Relaxed structures: Al2GaPAs2

Shear strain was applied to Al2GaPAs2 between [100] and [001]. The strain is the decrease of the right angle between them, in hundredths of a radian. Indices refer to the conventional cell of the ordered crystal (Imm2). Only the atoms relaxed in the strained cells.

Al2GaPAs2 (Imm2), relaxed in r2SCAN+D4 (VASP):
{"group": "Imm2", "cell": {"a": 3.949, "b": 11.846, "c": 5.583}, "sites": [["Al", "4d", 0, 0.1623, 0.7552], ["As", "4d", 0, 0.3339, 0.9997], ["Ga", "2b", 0, 0.5, 0.7396], ["P", "2a", 0, 0, 0.0005]]}

Al2GaPAs2 (Imm2), relaxed in rev-vdW-DF2 (CP2K):
{"group": "Imm2", "cell": {"a": 4.003, "b": 12.003, "c": 5.653}, "sites": [["Al", "4d", 0, 0.1618, 0.2445], ["As", "4d", 0, 0.3333, 0.9995], ["Ga", "2b", 0, 0.5, 0.261], ["P", "2a", 0, 0, 0.0011]]}

Al2GaPAs2 (Imm2), +2.25% shear strain between [100] and [001], relaxed in PBEsol (VASP):
{"group": "Cm", "cell": {"a": 6.787, "b": 11.883, "c": 3.961, "beta": 124.4}, "sites": [["Al", "4b", 0.2556, 0.3379, 0.7531], ["As", "4b", 0.4991, 0.1658, 0.0015], ["Ga", "2a", 0.2391, 0, 0.7369], ["P", "2a", 0.0017, 0, 0.0038]]}

Al2GaPAs2 (Imm2), +2.25% shear strain between [100] and [001], relaxed in LDA (GPAW):
{"group": "Cm", "cell": {"a": 6.746, "b": 11.806, "c": 3.94, "beta": 124.43}, "sites": [["Al", "4b", 0.2449, 0.1623, 0.2474], ["As", "4b", 0.0002, 0.3337, 0.9977], ["Ga", "2a", 0.2597, 0.5, 0.2621], ["P", "2a", 0, 0, 0.9978]]}

Al2GaPAs2 (Imm2), +2.25% shear strain between [100] and [001], relaxed in r2SCAN+D4 (VASP):
{"group": "Cm", "cell": {"a": 6.766, "b": 11.846, "c": 3.949, "beta": 124.41}, "sites": [["Al", "4b", 0.2448, 0.1623, 0.2469], ["As", "4b", 0.0004, 0.3338, 0.9977], ["Ga", "2a", 0.2602, 0.5, 0.2628], ["P", "2a", 0.4995, 0.5, 0.9978]]}

Al2GaPAs2 (Imm2), +2.25% shear strain between [100] and [001], relaxed in rev-vdW-DF2 (CP2K):
{"group": "Cm", "cell": {"a": 6.854, "b": 12.004, "c": 4.003, "beta": 124.44}, "sites": [["Al", "4b", 0.2445, 0.1618, 0.246], ["As", "4b", 0.4995, 0.1667, 0.9965], ["Ga", "2a", 0.2609, 0.5, 0.2647], ["P", "2a", 0.0011, 0, 0.0004]]}

Al2GaPAs2 (Imm2), +4.5% shear strain between [100] and [001], relaxed in PBEsol (VASP):
{"group": "Cm", "cell": {"a": 6.715, "b": 11.883, "c": 3.962, "beta": 123.54}, "sites": [["Al", "4b", 0.2443, 0.1621, 0.2492], ["As", "4b", 0.0011, 0.3342, 0.996], ["Ga", "2a", 0.2608, 0.5, 0.2652], ["P", "2a", 0.4985, 0.5, 0.9943]]}

Al2GaPAs2 (Imm2), +4.5% shear strain between [100] and [001], relaxed in LDA (GPAW):
{"group": "Cm", "cell": {"a": 6.674, "b": 11.806, "c": 3.94, "beta": 123.57}, "sites": [["Al", "4b", 0.2448, 0.1623, 0.2496], ["As", "4b", 0.0003, 0.3337, 0.9953], ["Ga", "2a", 0.2596, 0.5, 0.2643], ["P", "2a", 0.0002, 0, 0.9958]]}

Al2GaPAs2 (Imm2), +4.5% shear strain between [100] and [001], relaxed in r2SCAN+D4 (VASP):
{"group": "Cm", "cell": {"a": 6.693, "b": 11.846, "c": 3.95, "beta": 123.54}, "sites": [["Al", "4b", 0.2446, 0.1624, 0.249], ["As", "4b", 0.0004, 0.3339, 0.9952], ["Ga", "2a", 0.2602, 0.5, 0.2653], ["P", "2a", 0.4997, 0.5, 0.9963]]}

Al2GaPAs2 (Imm2), +4.5% shear strain between [100] and [001], relaxed in rev-vdW-DF2 (CP2K):
{"group": "Cm", "cell": {"a": 6.78, "b": 12.004, "c": 4.004, "beta": 123.58}, "sites": [["Al", "4b", 0.2557, 0.3382, 0.7516], ["As", "4b", 0.0003, 0.3333, 0.0054], ["Ga", "2a", 0.2392, 0, 0.7343], ["P", "2a", 0.4987, 0.5, 0.0018]]}

Al2GaPAs2 (Imm2), +6.75% shear strain between [100] and [001], relaxed in PBEsol (VASP):
{"group": "Cm", "cell": {"a": 6.642, "b": 11.883, "c": 3.963, "beta": 122.67}, "sites": [["Al", "4b", 0.256, 0.3379, 0.7487], ["As", "4b", 0.4987, 0.1658, 0.0063], ["Ga", "2a", 0.2395, 0, 0.7328], ["P", "2a", 0.0012, 0, 0.0074]]}

Al2GaPAs2 (Imm2), +6.75% shear strain between [100] and [001], relaxed in LDA (GPAW):
{"group": "Cm", "cell": {"a": 6.602, "b": 11.806, "c": 3.942, "beta": 122.7}, "sites": [["Al", "4b", 0.2445, 0.1623, 0.2518], ["As", "4b", 0.0006, 0.3337, 0.993], ["Ga", "2a", 0.2593, 0.5, 0.2664], ["P", "2a", 0.0005, 0, 0.994]]}

Al2GaPAs2 (Imm2), +6.75% shear strain between [100] and [001], relaxed in r2SCAN+D4 (VASP):
{"group": "Cm", "cell": {"a": 6.621, "b": 11.846, "c": 3.951, "beta": 122.67}, "sites": [["Al", "4b", 0.2443, 0.1623, 0.2512], ["As", "4b", 0.0007, 0.3338, 0.9931], ["Ga", "2a", 0.2598, 0.5, 0.2669], ["P", "2a", 0, 0, 0.9946]]}

Al2GaPAs2 (Imm2), +6.75% shear strain between [100] and [001], relaxed in rev-vdW-DF2 (CP2K):
{"group": "Cm", "cell": {"a": 6.707, "b": 12.004, "c": 4.005, "beta": 122.71}, "sites": [["Al", "4b", 0.244, 0.1619, 0.2506], ["As", "4b", 0.4999, 0.1667, 0.9926], ["Ga", "2a", 0.2605, 0.5, 0.2672], ["P", "2a", 0.0016, 0, 0.9966]]}
